Relaxed structures: Hf2CuGa

Films of Hf2CuGa with (110) faces were cut to different thicknesses. Each has the bulk's composition, and bare surfaces. The in-plane lattice was held at the bulk's, and all atoms relaxed.

Hf2CuGa (Fm-3m), relaxed in r2SCAN+D3(BJ)+SOC:
{"group": "Fm-3m", "cell": {"a": 6.479}, "sites": [["Cu", "4a", 0, 0, 0], ["Ga", "4b", 0, 0, 0.5], ["Hf", "8c", 0.25, 0.25, 0.25]]}

The (110) surface of Hf2CuGa (Fm-3m), 4.6 Å film, relaxed in r2SCAN:
8
Lattice="4.6085 0 0 0 6.5174 0 0 0 15.2897" pbc="T T F"
Ga 2.304 0 6.138
Hf 0 1.566 6.559
Hf 0 4.951 6.559
Cu 2.304 3.259 6.656
Cu 0 0 8.634
Hf 2.304 1.692 8.731
Hf 2.304 4.825 8.731
Ga 0 3.259 9.152

The (110) surface of Hf2CuGa (Fm-3m), 4.6 Å film, relaxed in PBEsol:
8
Lattice="4.5794 0 0 0 6.4762 0 0 0 15.2897" pbc="T T F"
Ga 2.29 0 6.105
Hf 0 1.554 6.596
Cu 2.29 3.238 6.63
Hf 0 4.923 6.596
Cu 0 0 8.66
Hf 2.29 1.685 8.694
Hf 2.29 4.792 8.694
Ga 0 3.238 9.185

The (110) surface of Hf2CuGa (Fm-3m), 6.9 Å film, relaxed in r2SCAN:
12
Lattice="4.6085 0 0 0 6.5174 0 0 0 17.5794" pbc="T T F"
Ga 2.304 0 6.056
Hf 0 1.527 6.541
Hf 0 4.991 6.541
Cu 2.304 3.259 6.704
Cu 0 0 8.79
Hf 2.304 1.568 8.79
Ga 0 3.259 8.79
Hf 2.304 4.95 8.79
Cu 2.304 3.259 10.876
Hf 0 1.527 11.038
Hf 0 4.991 11.038
Ga 2.304 0 11.523

The (110) surface of Hf2CuGa (Fm-3m), 6.9 Å film, relaxed in PBEsol:
12
Lattice="4.5794 0 0 0 6.4762 0 0 0 17.5794" pbc="T T F"
Ga 2.29 0 6.054
Hf 0 1.521 6.571
Hf 0 4.955 6.571
Cu 2.29 3.238 6.705
Cu 0 0 8.79
Hf 2.29 1.56 8.79
Ga 0 3.238 8.79
Hf 2.29 4.916 8.79
Cu 2.29 3.238 10.874
Hf 0 1.521 11.009
Hf 0 4.955 11.009
Ga 2.29 0 11.525

The (110) surface of Hf2CuGa (Fm-3m), 9.2 Å film, relaxed in r2SCAN:
16
Lattice="4.6085 0 0 0 6.5174 0 0 0 19.869" pbc="T T F"
Ga 2.304 0 6.087
Hf 0 1.523 6.549
Hf 0 4.994 6.549
Cu 2.304 3.259 6.663
Hf 2.304 1.587 8.749
Hf 2.304 4.93 8.749
Ga 0 3.259 8.789
Cu 0 0 8.884
Cu 2.304 3.259 10.985
Ga 2.304 0 11.08
Hf 0 1.671 11.12
Hf 0 4.846 11.12
Cu 0 0 13.206
Hf 2.304 1.735 13.32
Hf 2.304 4.782 13.32
Ga 0 3.259 13.782

The (110) surface of Hf2CuGa (Fm-3m), 9.2 Å film, relaxed in PBEsol:
16
Lattice="4.5794 0 0 0 6.4762 0 0 0 19.869" pbc="T T F"
Ga 2.29 0 6.08
Hf 0 1.512 6.591
Hf 0 4.964 6.591
Cu 2.29 3.238 6.663
Hf 2.29 1.578 8.751
Ga 0 3.238 8.805
Hf 2.29 4.898 8.751
Cu 0 0 8.914
Cu 2.29 3.238 10.955
Ga 2.29 0 11.064
Hf 0 1.66 11.118
Hf 0 4.816 11.118
Cu 0 0 13.206
Hf 2.29 1.726 13.278
Hf 2.29 4.75 13.278
Ga 0 3.238 13.789

The (110) surface of Hf2CuGa (Fm-3m), 9.2 Å film, relaxed in r2SCAN+D3(BJ)+SOC:
16
Lattice="4.5816 0 0 0 6.4794 0 0 0 19.869" pbc="T T F"
Ga 2.291 0 6.093
Hf 0 1.524 6.547
Hf 0 4.956 6.547
Cu 2.291 3.24 6.661
Hf 2.291 1.577 8.748
Hf 2.291 4.902 8.748
Ga 0 3.24 8.795
Cu 0 0 8.892
Cu 2.291 3.24 10.977
Ga 2.291 0 11.074
Hf 0 1.663 11.122
Hf 0 4.817 11.122
Cu 0 0 13.208
Hf 2.291 1.716 13.323
Hf 2.291 4.763 13.323
Ga 0 3.24 13.776
